Relaxed structures: Al5P4As

Hydrostatic pressure was applied to Al5P4As. The atoms and the lattice relaxed at each pressure.

Al5P4As (Imm2), relaxed in r2SCAN (VASP):
{"group": "Imm2", "cell": {"a": 3.898, "b": 19.49, "c": 5.51}, "sites": [["Al", "2a", 0, 0, 0.9873], ["Al", "4d", 0, 0.2, 0.0029], ["Al", "4d", 0, 0.3969, 0.0034], ["As", "2b", 0, 0.5, 0.7504], ["P", "4d", 0, 0.1015, 0.7496], ["P", "4d", 0, 0.2987, 0.7503]]}

Al5P4As (Imm2), relaxed in PBEsol+D3(BJ) (GPAW):
{"group": "Imm2", "cell": {"a": 3.871, "b": 19.351, "c": 5.47}, "sites": [["Al", "2a", 0, 0, 0.0134], ["Al", "4d", 0, 0.1999, 0.9968], ["Al", "4d", 0, 0.3967, 0.9966], ["As", "2b", 0, 0.5, 0.2491], ["P", "4d", 0, 0.1016, 0.2505], ["P", "4d", 0, 0.2985, 0.2499]]}

Al5P4As (Imm2), at 2 GPa, relaxed in r2SCAN (VASP):
{"group": "Imm2", "cell": {"a": 3.87, "b": 19.35, "c": 5.47}, "sites": [["Al", "2a", 0, 0, 0.0129], ["Al", "4d", 0, 0.2, 0.997], ["Al", "4d", 0, 0.3969, 0.9966], ["As", "2b", 0, 0.5, 0.2494], ["P", "4d", 0, 0.1015, 0.2504], ["P", "4d", 0, 0.2987, 0.2498]]}

Al5P4As (Imm2), at 2 GPa, relaxed in PBEsol (VASP):
{"group": "Imm2", "cell": {"a": 3.869, "b": 19.343, "c": 5.468}, "sites": [["Al", "2a", 0, 0, 0.0136], ["Al", "4d", 0, 0.1999, 0.9967], ["Al", "4d", 0, 0.3966, 0.9966], ["As", "2b", 0, 0.5, 0.2491], ["P", "4d", 0, 0.1016, 0.2505], ["P", "4d", 0, 0.2985, 0.2499]]}

Al5P4As (Imm2), at 2 GPa, relaxed in PBEsol+D3(BJ) (GPAW):
{"group": "Imm2", "cell": {"a": 3.843, "b": 19.212, "c": 5.43}, "sites": [["Al", "2a", 0, 0, 0.9865], ["Al", "4d", 0, 0.1999, 0.0033], ["Al", "4d", 0, 0.3966, 0.0034], ["As", "2b", 0, 0.5, 0.7511], ["P", "4d", 0, 0.1016, 0.7495], ["P", "4d", 0, 0.2985, 0.75]]}

Al5P4As (Imm2), at 4 GPa, relaxed in r2SCAN (VASP):
{"group": "Imm2", "cell": {"a": 3.844, "b": 19.222, "c": 5.434}, "sites": [["Al", "2a", 0, 0, 0.987], ["Al", "4d", 0, 0.1999, 0.0031], ["Al", "4d", 0, 0.3968, 0.0034], ["As", "2b", 0, 0.5, 0.7507], ["P", "4d", 0, 0.1015, 0.7496], ["P", "4d", 0, 0.2986, 0.7501]]}

Al5P4As (Imm2), at 4 GPa, relaxed in PBEsol (VASP):
{"group": "Imm2", "cell": {"a": 3.842, "b": 19.209, "c": 5.429}, "sites": [["Al", "2a", 0, 0, 0.0137], ["Al", "4d", 0, 0.1999, 0.9966], ["Al", "4d", 0, 0.3966, 0.9966], ["As", "2b", 0, 0.5, 0.249], ["P", "4d", 0, 0.1016, 0.2505], ["P", "4d", 0, 0.2984, 0.2499]]}

Al5P4As (Imm2), at 4 GPa, relaxed in PBEsol+D3(BJ) (GPAW):
{"group": "Imm2", "cell": {"a": 3.818, "b": 19.085, "c": 5.394}, "sites": [["Al", "2a", 0, 0, 0.0136], ["Al", "4d", 0, 0.1999, 0.9966], ["Al", "4d", 0, 0.3966, 0.9966], ["As", "2b", 0, 0.5, 0.2488], ["P", "4d", 0, 0.1016, 0.2506], ["P", "4d", 0, 0.2984, 0.25]]}

Al5P4As (Imm2), at 8 GPa, relaxed in r2SCAN (VASP):
{"group": "Imm2", "cell": {"a": 3.799, "b": 18.993, "c": 5.369}, "sites": [["Al", "2a", 0, 0, 0.0132], ["Al", "4d", 0, 0.1999, 0.9968], ["Al", "4d", 0, 0.3968, 0.9967], ["As", "2b", 0, 0.5, 0.249], ["P", "4d", 0, 0.1015, 0.2505], ["P", "4d", 0, 0.2985, 0.25]]}

Al5P4As (Imm2), at 8 GPa, relaxed in PBEsol (VASP):
{"group": "Imm2", "cell": {"a": 3.795, "b": 18.973, "c": 5.362}, "sites": [["Al", "2a", 0, 0, 0.0139], ["Al", "4d", 0, 0.1998, 0.9964], ["Al", "4d", 0, 0.3965, 0.9967], ["As", "2b", 0, 0.5, 0.2486], ["P", "4d", 0, 0.1016, 0.2507], ["P", "4d", 0, 0.2983, 0.25]]}

Al5P4As (Imm2), at 8 GPa, relaxed in PBEsol+D3(BJ) (GPAW):
{"group": "Imm2", "cell": {"a": 3.773, "b": 18.859, "c": 5.329}, "sites": [["Al", "2a", 0, 0, 0.9862], ["Al", "4d", 0, 0.1998, 0.0037], ["Al", "4d", 0, 0.3965, 0.0032], ["As", "2b", 0, 0.5, 0.7515], ["P", "4d", 0, 0.1016, 0.7493], ["P", "4d", 0, 0.2983, 0.7499]]}
